Relaxed structures: InAl3BAs5

In InAl3BAs5, every As atom was replaced by P or Sb. Each began in the structure of InAl3BAs5, and the atoms and the lattice relaxed within its symmetry.

InAl3BAs5 (R3m), relaxed in LDA (Quantum ESPRESSO):
{"group": "R3m", "cell": {"a": 3.919, "c": 48.621}, "sites": [["Al", "3a", 0, 0, 0.5955], ["Al", "3a", 0, 0, 0.806], ["Al", "3a", 0, 0, 0.9963], ["As", "3a", 0, 0, 0.046], ["As", "3a", 0, 0, 0.2446], ["As", "3a", 0, 0, 0.4554], ["As", "3a", 0, 0, 0.6455], ["As", "3a", 0, 0, 0.8563], ["B", "3a", 0, 0, 0.2021], ["In", "3a", 0, 0, 0.4023]]}

InAl3BP5 (R3m), relaxed in PBEsol (VASP):
{"group": "R3m", "cell": {"a": 3.795, "c": 47.203}, "sites": [["Al", "3a", 0, 0, 0.5953], ["Al", "3a", 0, 0, 0.8064], ["Al", "3a", 0, 0, 0.9963], ["B", "3a", 0, 0, 0.2025], ["In", "3a", 0, 0, 0.4022], ["P", "3a", 0, 0, 0.0458], ["P", "3a", 0, 0, 0.2441], ["P", "3a", 0, 0, 0.4556], ["P", "3a", 0, 0, 0.6453], ["P", "3a", 0, 0, 0.8565]]}

InAl3BP5 (R3m), relaxed in LDA (Quantum ESPRESSO):
{"group": "R3m", "cell": {"a": 3.767, "c": 46.852}, "sites": [["Al", "3a", 0, 0, 0.0037], ["Al", "3a", 0, 0, 0.1937], ["Al", "3a", 0, 0, 0.4047], ["B", "3a", 0, 0, 0.7975], ["In", "3a", 0, 0, 0.5977], ["P", "3a", 0, 0, 0.1435], ["P", "3a", 0, 0, 0.3547], ["P", "3a", 0, 0, 0.5445], ["P", "3a", 0, 0, 0.7559], ["P", "3a", 0, 0, 0.9542]]}

InAl3BSb5 (R3m), relaxed in PBEsol (VASP):
{"group": "R3m", "cell": {"a": 4.278, "c": 53.119}, "sites": [["Al", "3a", 0, 0, 0.5957], ["Al", "3a", 0, 0, 0.8056], ["Al", "3a", 0, 0, 0.9969], ["B", "3a", 0, 0, 0.2016], ["In", "3a", 0, 0, 0.4021], ["Sb", "3a", 0, 0, 0.0468], ["Sb", "3a", 0, 0, 0.2447], ["Sb", "3a", 0, 0, 0.4547], ["Sb", "3a", 0, 0, 0.6459], ["Sb", "3a", 0, 0, 0.856]]}

InAl3BSb5 (R3m), relaxed in LDA (Quantum ESPRESSO):
{"group": "R3m", "cell": {"a": 4.233, "c": 52.551}, "sites": [["Al", "3a", 0, 0, 0.5958], ["Al", "3a", 0, 0, 0.8055], ["Al", "3a", 0, 0, 0.9969], ["B", "3a", 0, 0, 0.2017], ["In", "3a", 0, 0, 0.4022], ["Sb", "3a", 0, 0, 0.0467], ["Sb", "3a", 0, 0, 0.2447], ["Sb", "3a", 0, 0, 0.4547], ["Sb", "3a", 0, 0, 0.6459], ["Sb", "3a", 0, 0, 0.8559]]}

InAl3BP5 (R3m), held on the lattice of InAl3BAs5, relaxed in r2SCAN (VASP):
{"group": "R3m", "cell": {"a": 3.961, "c": 48.991}, "sites": [["Al", "3a", 0, 0, 0.0039], ["Al", "3a", 0, 0, 0.194], ["Al", "3a", 0, 0, 0.4047], ["B", "3a", 0, 0, 0.7964], ["In", "3a", 0, 0, 0.5987], ["P", "3a", 0, 0, 0.1437], ["P", "3a", 0, 0, 0.3546], ["P", "3a", 0, 0, 0.5444], ["P", "3a", 0, 0, 0.7554], ["P", "3a", 0, 0, 0.9542]]}

InAl3BP5 (R3m), held on the lattice of InAl3BAs5, relaxed in PBEsol (VASP):
{"group": "R3m", "cell": {"a": 3.951, "c": 49.036}, "sites": [["Al", "3a", 0, 0, 0.0038], ["Al", "3a", 0, 0, 0.1939], ["Al", "3a", 0, 0, 0.4048], ["B", "3a", 0, 0, 0.7966], ["In", "3a", 0, 0, 0.5985], ["P", "3a", 0, 0, 0.1435], ["P", "3a", 0, 0, 0.3546], ["P", "3a", 0, 0, 0.5445], ["P", "3a", 0, 0, 0.7557], ["P", "3a", 0, 0, 0.954]]}

InAl3BP5 (R3m), held on the lattice of InAl3BAs5, relaxed in LDA (Quantum ESPRESSO):
{"group": "R3m", "cell": {"a": 3.919, "c": 48.619}, "sites": [["Al", "3a", 0, 0, 0.0037], ["Al", "3a", 0, 0, 0.194], ["Al", "3a", 0, 0, 0.4048], ["B", "3a", 0, 0, 0.7967], ["In", "3a", 0, 0, 0.5984], ["P", "3a", 0, 0, 0.1436], ["P", "3a", 0, 0, 0.3546], ["P", "3a", 0, 0, 0.5446], ["P", "3a", 0, 0, 0.7558], ["P", "3a", 0, 0, 0.9539]]}
